Relaxed structures: Nb2W3Si3C8

The amount of In in Nb2W3Si3C8 was varied, by putting it in place of one Nb atom (site 1 of 2) in cells of 64 and 32 atoms. In each cell the atoms and the lattice relaxed.

Nb2W3Si3C8 (P3m1), relaxed in PBEsol:
{"group": "P3m1", "cell": {"a": 3.148, "c": 22.493}, "sites": [["C", "1a", 0, 0, 0.0038], ["C", "1a", 0, 0, 0.2532], ["C", "1a", 0, 0, 0.5129], ["C", "1a", 0, 0, 0.7591], ["C", "1b", "1/3", "2/3", 0.1145], ["C", "1b", "1/3", "2/3", 0.6227], ["C", "1c", "2/3", "1/3", 0.38], ["C", "1c", "2/3", "1/3", 0.8702], ["Nb", "1b", "1/3", "2/3", 0.2112], ["Nb", "1b", "1/3", "2/3", 0.7177], ["Si", "1a", 0, 0, 0.0911], ["Si", "1a", 0, 0, 0.597], ["Si", "1a", 0, 0, 0.8445], ["W", "1a", 0, 0, 0.342], ["W", "1c", "2/3", "1/3", 0.4684], ["W", "1c", "2/3", "1/3", 0.9638]]}

Nb2W3Si3C8 (P3m1), relaxed in r2SCAN+SOC:
{"group": "P3m1", "cell": {"a": 3.171, "c": 22.462}, "sites": [["C", "1a", 0, 0, 0.004], ["C", "1a", 0, 0, 0.2532], ["C", "1a", 0, 0, 0.5122], ["C", "1a", 0, 0, 0.7589], ["C", "1b", "1/3", "2/3", 0.1149], ["C", "1b", "1/3", "2/3", 0.6221], ["C", "1c", "2/3", "1/3", 0.379], ["C", "1c", "2/3", "1/3", 0.8701], ["Nb", "1b", "1/3", "2/3", 0.2128], ["Nb", "1b", "1/3", "2/3", 0.718], ["Si", "1a", 0, 0, 0.0913], ["Si", "1a", 0, 0, 0.5963], ["Si", "1a", 0, 0, 0.8443], ["W", "1a", 0, 0, 0.3427], ["W", "1c", "2/3", "1/3", 0.4679], ["W", "1c", "2/3", "1/3", 0.9644]]}

Nb2W3Si3C8 (P3m1), relaxed in HSE06:
{"group": "P3m1", "cell": {"a": 3.173, "c": 22.252}, "sites": [["C", "1a", 0, 0, 0.0042], ["C", "1a", 0, 0, 0.2531], ["C", "1a", 0, 0, 0.5112], ["C", "1a", 0, 0, 0.7577], ["C", "1b", "1/3", "2/3", 0.1162], ["C", "1b", "1/3", "2/3", 0.6221], ["C", "1c", "2/3", "1/3", 0.3774], ["C", "1c", "2/3", "1/3", 0.87], ["Nb", "1b", "1/3", "2/3", 0.2148], ["Nb", "1b", "1/3", "2/3", 0.7178], ["Si", "1a", 0, 0, 0.0928], ["Si", "1a", 0, 0, 0.5956], ["Si", "1a", 0, 0, 0.8443], ["W", "1a", 0, 0, 0.3435], ["W", "1c", "2/3", "1/3", 0.4666], ["W", "1c", "2/3", "1/3", 0.9648]]}

Nb2W3Si3C8 (P3m1), relaxed in HSEsol:
{"group": "P3m1", "cell": {"a": 3.158, "c": 22.163}, "sites": [["C", "1a", 0, 0, 0.0042], ["C", "1a", 0, 0, 0.253], ["C", "1a", 0, 0, 0.5112], ["C", "1a", 0, 0, 0.7578], ["C", "1b", "1/3", "2/3", 0.1162], ["C", "1b", "1/3", "2/3", 0.6222], ["C", "1c", "2/3", "1/3", 0.3774], ["C", "1c", "2/3", "1/3", 0.8701], ["Nb", "1b", "1/3", "2/3", 0.2146], ["Nb", "1b", "1/3", "2/3", 0.7177], ["Si", "1a", 0, 0, 0.0928], ["Si", "1a", 0, 0, 0.5957], ["Si", "1a", 0, 0, 0.8444], ["W", "1a", 0, 0, 0.3434], ["W", "1c", "2/3", "1/3", 0.4665], ["W", "1c", "2/3", "1/3", 0.9648]]}

In substituting for Nb (site 1 of 2) in Nb2W3Si3C8 (P3m1), 12.5% In, relaxed in r2SCAN:
{"group": "P3m1", "cell": {"a": 6.327, "c": 22.619}, "sites": [["C", "1a", 0, 0, 0.1088], ["C", "1a", 0, 0, 0.6227], ["C", "1b", "1/3", "2/3", 0.0035], ["C", "1b", "1/3", "2/3", 0.2472], ["C", "1b", "1/3", "2/3", 0.512], ["C", "1b", "1/3", "2/3", 0.7587], ["C", "1c", "2/3", "1/3", 0.3792], ["C", "1c", "2/3", "1/3", 0.8689], ["C", "3d", 0.0012, 0.5006, 0.6228], ["C", "3d", 0.1667, 0.3334, 0.8694], ["C", "3d", 0.1754, 0.3509, 0.3821], ["C", "3d", 0.3331, 0.1665, 0.7588], ["C", "3d", 0.3354, 0.1677, 0.0026], ["C", "3d", 0.3367, 0.1683, 0.2573], ["C", "3d", 0.342, 0.171, 0.5142], ["C", "3d", 0.5004, 0.0007, 0.1144], ["In", "1a", 0, 0, 0.2056], ["Nb", "1a", 0, 0, 0.7182], ["Nb", "3d", 0.5, 0, 0.7179], ["Nb", "3d", 0.5061, 0.0122, 0.2132], ["Si", "1b", "1/3", "2/3", 0.0909], ["Si", "1b", "1/3", "2/3", 0.5957], ["Si", "1b", "1/3", "2/3", 0.8438], ["Si", "3d", 0.3332, 0.1666, 0.8437], ["Si", "3d", 0.3339, 0.1669, 0.5975], ["Si", "3d", 0.3363, 0.1681, 0.0888], ["W", "1b", "1/3", "2/3", 0.3377], ["W", "1c", "2/3", "1/3", 0.4689], ["W", "1c", "2/3", "1/3", 0.9625], ["W", "3d", 0.161, 0.3219, 0.4697], ["W", "3d", 0.167, 0.3339, 0.9632], ["W", "3d", 0.3257, 0.1628, 0.3455]]}

In substituting for Nb (site 1 of 2) in Nb2W3Si3C8 (P3m1), 12.5% In, relaxed in PBEsol:
{"group": "P3m1", "cell": {"a": 6.288, "c": 22.611}, "sites": [["C", "1a", 0, 0, 0.1089], ["C", "1a", 0, 0, 0.6228], ["C", "1b", "1/3", "2/3", 0.0034], ["C", "1b", "1/3", "2/3", 0.2469], ["C", "1b", "1/3", "2/3", 0.5125], ["C", "1b", "1/3", "2/3", 0.7587], ["C", "1c", "2/3", "1/3", 0.3784], ["C", "1c", "2/3", "1/3", 0.869], ["C", "3d", 0.001, 0.5005, 0.623], ["C", "3d", 0.1667, 0.3335, 0.8695], ["C", "3d", 0.1769, 0.3538, 0.3829], ["C", "3d", 0.333, 0.1665, 0.7588], ["C", "3d", 0.3354, 0.1677, 0.0028], ["C", "3d", 0.338, 0.169, 0.2575], ["C", "3d", 0.3432, 0.1716, 0.5142], ["C", "3d", 0.5004, 0.0008, 0.1145], ["In", "1a", 0, 0, 0.2054], ["Nb", "1a", 0, 0, 0.7179], ["Nb", "3d", 0.5001, 0.0002, 0.7175], ["Nb", "3d", 0.5061, 0.0122, 0.2123], ["Si", "1b", "1/3", "2/3", 0.091], ["Si", "1b", "1/3", "2/3", 0.5964], ["Si", "1b", "1/3", "2/3", 0.8439], ["Si", "3d", 0.3332, 0.1666, 0.8439], ["Si", "3d", 0.3337, 0.1669, 0.5978], ["Si", "3d", 0.3365, 0.1682, 0.0889], ["W", "1b", "1/3", "2/3", 0.3369], ["W", "1c", "2/3", "1/3", 0.4679], ["W", "1c", "2/3", "1/3", 0.9621], ["W", "3d", 0.1616, 0.3233, 0.47], ["W", "3d", 0.1668, 0.3336, 0.9628], ["W", "3d", 0.3231, 0.1616, 0.3456]]}

In substituting for Nb (site 1 of 2) in Nb2W3Si3C8 (P3m1), 12.5% In, relaxed in r2SCAN+SOC:
{"group": "P3m1", "cell": {"a": 6.326, "c": 22.619}, "sites": [["C", "1a", 0, 0, 0.1088], ["C", "1a", 0, 0, 0.6227], ["C", "1b", "1/3", "2/3", 0.0035], ["C", "1b", "1/3", "2/3", 0.2473], ["C", "1b", "1/3", "2/3", 0.5119], ["C", "1b", "1/3", "2/3", 0.7587], ["C", "1c", "2/3", "1/3", 0.3793], ["C", "1c", "2/3", "1/3", 0.8689], ["C", "3d", 0.0013, 0.5006, 0.6228], ["C", "3d", 0.1667, 0.3334, 0.8694], ["C", "3d", 0.1753, 0.3506, 0.382], ["C", "3d", 0.3331, 0.1666, 0.7589], ["C", "3d", 0.3351, 0.1676, 0.0027], ["C", "3d", 0.3368, 0.1684, 0.2572], ["C", "3d", 0.342, 0.171, 0.5141], ["C", "3d", 0.5004, 0.0007, 0.1144], ["In", "1a", 0, 0, 0.2057], ["Nb", "1a", 0, 0, 0.7183], ["Nb", "3d", 0.5001, 0.0001, 0.7179], ["Nb", "3d", 0.506, 0.012, 0.2133], ["Si", "1b", "1/3", "2/3", 0.0909], ["Si", "1b", "1/3", "2/3", 0.5956], ["Si", "1b", "1/3", "2/3", 0.8438], ["Si", "3d", 0.3332, 0.1666, 0.8438], ["Si", "3d", 0.3339, 0.167, 0.5975], ["Si", "3d", 0.3363, 0.1681, 0.0888], ["W", "1b", "1/3", "2/3", 0.3377], ["W", "1c", "2/3", "1/3", 0.4692], ["W", "1c", "2/3", "1/3", 0.9626], ["W", "3d", 0.1608, 0.3217, 0.4697], ["W", "3d", 0.167, 0.334, 0.9632], ["W", "3d", 0.3261, 0.163, 0.3455]]}

In substituting for Nb (site 1 of 2) in Nb2W3Si3C8 (P3m1), 12.5% In, relaxed in HSE06:
{"group": "P3m1", "cell": {"a": 6.302, "c": 22.563}, "sites": [["C", "1a", 0, 0, 0.1085], ["C", "1a", 0, 0, 0.6232], ["C", "1b", "1/3", "2/3", 0.0029], ["C", "1b", "1/3", "2/3", 0.246], ["C", "1b", "1/3", "2/3", 0.5123], ["C", "1b", "1/3", "2/3", 0.7582], ["C", "1c", "2/3", "1/3", 0.3788], ["C", "1c", "2/3", "1/3", 0.8683], ["C", "3d", 0.0014, 0.5007, 0.6237], ["C", "3d", 0.1667, 0.3333, 0.869], ["C", "3d", 0.1771, 0.3543, 0.3828], ["C", "3d", 0.3333, 0.1667, 0.7581], ["C", "3d", 0.3351, 0.1675, 0.257], ["C", "3d", 0.3362, 0.1681, 0.0025], ["C", "3d", 0.3457, 0.1729, 0.5147], ["C", "3d", 0.5004, 0.0007, 0.1148], ["In", "1a", 0, 0, 0.2048], ["Nb", "1a", 0, 0, 0.7184], ["Nb", "3d", 0.0006, 0.5003, 0.7178], ["Nb", "3d", 0.5063, 0.0125, 0.2135], ["Si", "1b", "1/3", "2/3", 0.0913], ["Si", "1b", "1/3", "2/3", 0.5955], ["Si", "1b", "1/3", "2/3", 0.8439], ["Si", "3d", 0.3333, 0.1667, 0.8437], ["Si", "3d", 0.3341, 0.1671, 0.5979], ["Si", "3d", 0.3367, 0.1684, 0.089], ["W", "1b", "1/3", "2/3", 0.3368], ["W", "1c", "2/3", "1/3", 0.4695], ["W", "1c", "2/3", "1/3", 0.9621], ["W", "3d", 0.1591, 0.3182, 0.4698], ["W", "3d", 0.1666, 0.3331, 0.9629], ["W", "3d", 0.324, 0.162, 0.3453]]}

In substituting for Nb (site 1 of 2) in Nb2W3Si3C8 (P3m1), 12.5% In, relaxed in HSEsol:
{"group": "P3m1", "cell": {"a": 6.269, "c": 22.474}, "sites": [["C", "1a", 0, 0, 0.1086], ["C", "1a", 0, 0, 0.6232], ["C", "1b", "1/3", "2/3", 0.003], ["C", "1b", "1/3", "2/3", 0.2457], ["C", "1b", "1/3", "2/3", 0.5123], ["C", "1b", "1/3", "2/3", 0.7582], ["C", "1c", "2/3", "1/3", 0.3785], ["C", "1c", "2/3", "1/3", 0.8685], ["C", "3d", 0.0014, 0.5007, 0.6237], ["C", "3d", 0.1667, 0.3334, 0.8691], ["C", "3d", 0.1776, 0.3552, 0.3829], ["C", "3d", 0.3332, 0.1666, 0.7582], ["C", "3d", 0.3345, 0.1673, 0.257], ["C", "3d", 0.3361, 0.1681, 0.0025], ["C", "3d", 0.3462, 0.1731, 0.5147], ["C", "3d", 0.5003, 0.0007, 0.1148], ["In", "1a", 0, 0, 0.2048], ["Nb", "1a", 0, 0, 0.7184], ["Nb", "3d", 0.0004, 0.5002, 0.7178], ["Nb", "3d", 0.5064, 0.0127, 0.2133], ["Si", "1b", "1/3", "2/3", 0.0913], ["Si", "1b", "1/3", "2/3", 0.5955], ["Si", "1b", "1/3", "2/3", 0.8439], ["Si", "3d", 0.3334, 0.1667, 0.8438], ["Si", "3d", 0.3341, 0.1671, 0.5979], ["Si", "3d", 0.3367, 0.1684, 0.0891], ["W", "1b", "1/3", "2/3", 0.3365], ["W", "1c", "2/3", "1/3", 0.4692], ["W", "1c", "2/3", "1/3", 0.9621], ["W", "3d", 0.1591, 0.3183, 0.4698], ["W", "3d", 0.1665, 0.333, 0.9628], ["W", "3d", 0.3233, 0.1617, 0.3453]]}

In substituting for Nb (site 1 of 2) in Nb2W3Si3C8 (P3m1), 25% In, relaxed in r2SCAN:
32
Lattice="3.1831 0 0 -1.5916 2.7567 0 0 0 45.0042" pbc="T T T"
C 0 0 0.015
Si 0 0 1.95
C 0 1.838 2.487
In 0 1.838 4.734
C 0 0 5.885
W 0 0 7.781
C 1.592 0.919 8.566
W 1.592 0.919 10.603
C 0 0 11.59
Si 0 0 13.484
C 0 1.838 14.065
Nb 0 1.838 16.216
C 0 0 17.128
Si 0 0 19.046
C 1.592 0.919 19.625
W 1.592 0.919 21.741
C 0 0 22.621
Si 0 0 24.583
C 0 1.838 25.112
Nb 0 1.838 27.313
C 0 0 28.198
W 0 0 30.211
C 1.592 0.919 30.995
W 1.592 0.919 32.989
C 0 0 33.979
Si 0 0 35.87
C 0 1.838 36.448
Nb 0 1.838 38.601
C 0 0 39.51
Si 0 0 41.431
C 1.592 0.919 42.007
W 1.592 0.919 44.123

In substituting for Nb (site 1 of 2) in Nb2W3Si3C8 (P3m1), 25% In, relaxed in PBEsol:
32
Lattice="3.161 0 0 -1.5805 2.7375 0 0 0 45.0572" pbc="T T T"
C 0 0 0.022
Si 0 0 1.953
C 0 1.825 2.495
In 0 1.825 4.724
C 0 0 5.892
W 0 0 7.792
C 1.58 0.912 8.593
W 1.58 0.912 10.616
C 0 0 11.61
Si 0 0 13.506
C 0 1.825 14.083
Nb 0 1.825 16.221
C 0 0 17.142
Si 0 0 19.062
C 1.58 0.912 19.641
W 1.58 0.912 21.745
C 0 0 22.636
Si 0 0 24.601
C 0 1.825 25.126
Nb 0 1.825 27.302
C 0 0 28.228
W 0 0 30.228
C 1.58 0.912 31.061
W 1.58 0.912 33.049
C 0 0 34.039
Si 0 0 35.934
C 0 1.825 36.507
Nb 0 1.825 38.647
C 0 0 39.564
Si 0 0 41.49
C 1.58 0.912 42.063
W 1.58 0.912 44.168

In substituting for Nb (site 1 of 2) in Nb2W3Si3C8 (P3m1), 25% In, relaxed in r2SCAN+SOC:
32
Lattice="3.1815 0 0 -1.5907 2.7552 0 0 0 45.027" pbc="T T T"
C 0 0 0.022
Si 0 0 1.956
C 0 1.837 2.493
In 0 1.837 4.738
C 0 0 5.889
W 0 0 7.784
C 1.591 0.918 8.572
W 1.591 0.918 10.608
C 0 0 11.592
Si 0 0 13.486
C 0 1.837 14.066
Nb 0 1.837 16.218
C 0 0 17.132
Si 0 0 19.049
C 1.591 0.918 19.629
W 1.591 0.918 21.746
C 0 0 22.628
Si 0 0 24.59
C 0 1.837 25.119
Nb 0 1.837 27.319
C 0 0 28.21
W 0 0 30.221
C 1.591 0.918 31.019
W 1.591 0.918 33.014
C 0 0 34.002
Si 0 0 35.893
C 0 1.837 36.47
Nb 0 1.837 38.625
C 0 0 39.535
Si 0 0 41.456
C 1.591 0.918 42.033
W 1.591 0.918 44.15

In substituting for Nb (site 1 of 2) in Nb2W3Si3C8 (P3m1), 25% In, relaxed in HSE06:
32
Lattice="3.1764 0 0 -1.5882 2.7509 0 0 0 44.7632" pbc="T T T"
C 0 0 0.002
Si 0 0 1.941
C 0 1.834 2.478
In 0 1.834 4.712
C 0 0 5.854
W 0 0 7.739
C 1.588 0.917 8.521
W 1.588 0.917 10.549
C 0 0 11.541
Si 0 0 13.421
C 0 1.834 14.014
Nb 0 1.834 16.138
C 0 0 17.028
Si 0 0 18.955
C 1.588 0.917 19.527
W 1.588 0.917 21.636
C 0 0 22.512
Si 0 0 24.483
C 0 1.834 25.004
Nb 0 1.834 27.201
C 0 0 28.045
W 0 0 30.055
C 1.588 0.917 30.808
W 1.588 0.917 32.791
C 0 0 33.779
Si 0 0 35.66
C 0 1.834 36.247
Nb 0 1.834 38.378
C 0 0 39.263
Si 0 0 41.195
C 1.588 0.917 41.762
W 1.588 0.917 43.873

In substituting for Nb (site 1 of 2) in Nb2W3Si3C8 (P3m1), 25% In, relaxed in HSEsol:
32
Lattice="3.1602 0 0 -1.5801 2.7368 0 0 0 44.5888" pbc="T T T"
C 0 0 0.006
Si 0 0 1.938
C 0 1.825 2.473
In 0 1.825 4.69
C 0 0 5.825
W 0 0 7.705
C 1.58 0.912 8.487
W 1.58 0.912 10.504
C 0 0 11.494
Si 0 0 13.367
C 0 1.825 13.957
Nb 0 1.825 16.071
C 0 0 16.961
Si 0 0 18.88
C 1.58 0.912 19.451
W 1.58 0.912 21.55
C 0 0 22.424
Si 0 0 24.387
C 0 1.825 24.906
Nb 0 1.825 27.089
C 0 0 27.935
W 0 0 29.937
C 1.58 0.912 30.69
W 1.58 0.912 32.664
C 0 0 33.65
Si 0 0 35.525
C 0 1.825 36.108
Nb 0 1.825 38.229
C 0 0 39.114
Si 0 0 41.039
C 1.58 0.912 41.604
W 1.58 0.912 43.704
